Relaxed structures: Ti3VC2N2

Films of Ti3VC2N2 with (010) faces were cut to different thicknesses. Each has the bulk's composition, and bare surfaces. Indices refer to the conventional cell of the ordered crystal (Cm). On the hexagonal axes of the simpler crystal in which Ti and V aren't told apart, (010) is of the type {11-20}. The in-plane lattice was held at the bulk's, and all atoms relaxed.

Ti3VC2N2 (Cm), relaxed in r2SCAN:
{"group": "Cm", "cell": {"a": 9.978, "b": 2.993, "c": 5.182, "beta": 99.87}, "sites": [["C", "2a", 0.3724, 0, 0.1285], ["C", "2a", 0.3736, 0.5, 0.6208], ["N", "2a", 0.1255, 0.5, 0.8767], ["N", "2a", 0.1262, 0, 0.3734], ["Ti", "2a", 0.2484, 0, 0.7488], ["Ti", "2a", 0.4975, 0.5, 0.9996], ["Ti", "2a", 0.4987, 0, 0.4971], ["V", "2a", 0.2577, 0.5, 0.2551]]}

The (010) surface of Ti3VC2N2 (Cm), 4.5 Å film, relaxed in r2SCAN:
24
Lattice="5.1821 0.0008 0 -1.7118 9.8293 0 0 0 15.9724" pbc="T T F"
C 1.116 6.283 6.388
C 4.287 1.3 6.464
N -0.863 8.564 6.546
Ti 0.897 2.501 6.635
N 2.576 3.708 6.563
Ti 4.151 4.782 6.603
Ti 0.824 9.766 6.611
V 2.619 7.39 6.742
C 1.755 1.226 7.986
V 3.516 2.309 7.986
N -0.026 3.679 7.986
Ti 1.675 4.969 7.986
C 3.482 6.117 7.986
Ti 0.023 7.371 7.986
N 1.732 8.625 7.986
Ti -1.707 9.821 7.986
V 2.619 7.39 9.231
Ti 0.897 2.501 9.338
N 2.576 3.708 9.41
Ti 4.151 4.782 9.37
N -0.863 8.564 9.426
Ti 0.824 9.766 9.362
C 4.287 1.3 9.508
C 1.116 6.283 9.584

The (010) surface of Ti3VC2N2 (Cm), 4.5 Å film, relaxed in PBEsol:
24
Lattice="5.146 -0.0001 0 -1.7016 9.7546 0 0 0 15.9724" pbc="T T F"
C 1.087 6.223 6.392
C 4.255 1.282 6.469
N -0.869 8.493 6.54
Ti 0.894 2.488 6.637
N 2.563 3.674 6.567
Ti 4.142 4.764 6.611
Ti 0.82 9.683 6.616
V 2.608 7.345 6.734
C 1.742 1.216 7.986
V 3.485 2.31 7.986
N -0.026 3.651 7.986
Ti 1.666 4.921 7.986
C 3.444 6.082 7.986
Ti 0.023 7.307 7.986
N 1.723 8.546 7.986
Ti 3.443 9.752 7.986
V 2.608 7.345 9.238
Ti 0.894 2.488 9.336
N 2.563 3.674 9.405
Ti 4.142 4.764 9.361
N -0.869 8.493 9.433
Ti 0.82 9.683 9.356
C 4.255 1.282 9.503
C 1.087 6.223 9.581

The (010) surface of Ti3VC2N2 (Cm), 5.9 Å film, relaxed in r2SCAN:
32
Lattice="5.1821 0.0008 0 -1.7118 9.8293 0 0 0 17.4586" pbc="T T F"
C 4.269 1.266 6.418
C 1.035 6.243 6.475
Ti 0.945 2.529 6.605
N 2.611 3.699 6.565
N -0.91 8.544 6.565
Ti 0.83 9.757 6.57
Ti 4.249 4.871 6.666
V 2.581 7.372 6.816
Ti 5.167 0.028 7.846
V 3.501 2.351 7.787
C 1.752 1.239 7.867
N 0.003 3.673 7.899
Ti 0.003 7.373 7.913
N 1.713 8.623 7.928
Ti 1.734 4.935 7.967
C 3.462 6.142 8.016
C 4.318 1.227 9.443
Ti 2.59 0.021 9.492
Ti 0.859 2.458 9.546
N 2.569 3.708 9.531
Ti 4.311 4.942 9.612
C 0.896 6.153 9.592
N -0.853 8.588 9.56
V 2.645 7.265 9.672
V 3.437 2.457 10.643
Ti 3.393 9.785 10.792
N -0.054 3.629 10.894
Ti 1.686 4.843 10.889
Ti 0.089 7.443 10.854
N 1.755 8.613 10.894
C 1.891 1.328 10.984
C 3.413 6.181 11.041

The (010) surface of Ti3VC2N2 (Cm), 5.9 Å film, relaxed in PBEsol:
32
Lattice="5.146 -0.0001 0 -1.7016 9.7546 0 0 0 17.4586" pbc="T T F"
C 4.241 1.258 6.441
C 1.025 6.192 6.469
Ti 0.919 2.501 6.619
N 2.59 3.665 6.56
N -0.912 8.474 6.561
Ti 0.828 9.687 6.594
Ti 4.222 4.832 6.664
V 2.58 7.327 6.818
V 3.466 2.354 7.833
Ti 5.133 0.02 7.882
C 1.737 1.23 7.895
N -0.004 3.646 7.922
Ti 0.011 7.318 7.93
Ti 1.718 4.89 7.967
C 3.437 6.094 8.015
N 1.708 8.549 7.953
C 4.288 1.216 9.443
Ti 2.569 0.012 9.492
Ti 0.862 2.44 9.528
N 2.558 3.672 9.505
N -0.855 8.524 9.537
Ti 4.282 4.897 9.577
C 0.886 6.107 9.564
V 2.616 7.231 9.626
V 3.431 2.45 10.641
Ti 0.069 7.379 10.839
Ti 3.371 9.709 10.794
N -0.061 3.596 10.898
Ti 1.679 4.81 10.864
N 1.739 8.542 10.899
C 1.876 1.315 10.989
C 3.39 6.135 11.017

The (010) surface of Ti3VC2N2 (Cm), 7.4 Å film, relaxed in r2SCAN:
40
Lattice="5.1821 0.0008 0 -1.7118 9.8293 0 0 0 18.9448" pbc="T T F"
C 1.035 6.262 6.418
C 4.279 1.273 6.466
Ti 0.952 2.522 6.622
N 2.606 3.686 6.557
Ti 4.246 4.854 6.624
N -0.879 8.598 6.568
Ti 0.825 9.73 6.614
V 2.562 7.37 6.765
V 3.53 2.341 7.791
C 1.766 1.243 7.92
N -0.006 3.678 7.922
Ti -0.005 7.362 7.928
Ti -1.703 9.827 7.926
Ti 1.731 4.928 7.95
C 3.447 6.143 7.952
N 1.731 8.591 7.973
Ti 2.608 0.049 9.472
C 4.305 1.272 9.472
Ti 0.87 2.475 9.472
N 2.567 3.743 9.472
Ti 4.302 4.907 9.472
C 0.864 6.164 9.472
V 2.554 7.316 9.472
N -0.874 8.606 9.472
C 1.766 1.243 11.025
N -0.006 3.678 11.023
Ti 1.731 4.928 10.995
C 3.447 6.143 10.993
Ti -0.005 7.362 11.017
N 1.731 8.591 10.972
Ti -1.703 9.827 11.018
V 3.53 2.341 11.154
V 2.562 7.37 12.18
Ti 0.952 2.522 12.323
Ti 4.246 4.854 12.321
Ti 0.825 9.73 12.331
N 2.606 3.686 12.388
N -0.879 8.598 12.377
C 4.279 1.273 12.478
C 1.035 6.262 12.526

The (010) surface of Ti3VC2N2 (Cm), 7.4 Å film, relaxed in PBEsol:
40
Lattice="5.146 -0.0001 0 -1.7016 9.7546 0 0 0 18.9448" pbc="T T F"
C 1.022 6.207 6.435
C 4.247 1.258 6.485
Ti 0.931 2.499 6.638
N 2.587 3.657 6.568
Ti 4.225 4.822 6.642
N -0.899 8.511 6.563
Ti 0.82 9.665 6.631
V 2.57 7.33 6.783
V 3.492 2.339 7.829
Ti 0.003 0.002 7.941
C 1.748 1.232 7.938
N -0.006 3.648 7.942
Ti 0.003 7.308 7.941
Ti 1.716 4.889 7.956
C 3.424 6.099 7.974
N 1.72 8.526 7.985
Ti 2.581 0.031 9.472
C 4.27 1.26 9.472
Ti 0.867 2.458 9.472
N 2.562 3.692 9.472
Ti 4.279 4.863 9.472
C 0.865 6.115 9.472
V 2.543 7.273 9.472
N -0.865 8.537 9.472
Ti 0.003 0.002 11.004
C 1.748 1.232 11.006
N -0.006 3.648 11.003
Ti 1.716 4.889 10.988
C 3.424 6.099 10.971
Ti 0.003 7.308 11.004
N 1.72 8.526 10.959
V 3.492 2.339 11.116
V 2.57 7.33 12.161
Ti 0.931 2.499 12.307
Ti 4.225 4.822 12.303
Ti 0.82 9.665 12.314
N 2.587 3.657 12.377
N -0.899 8.511 12.382
C 4.247 1.258 12.46
C 1.022 6.207 12.51
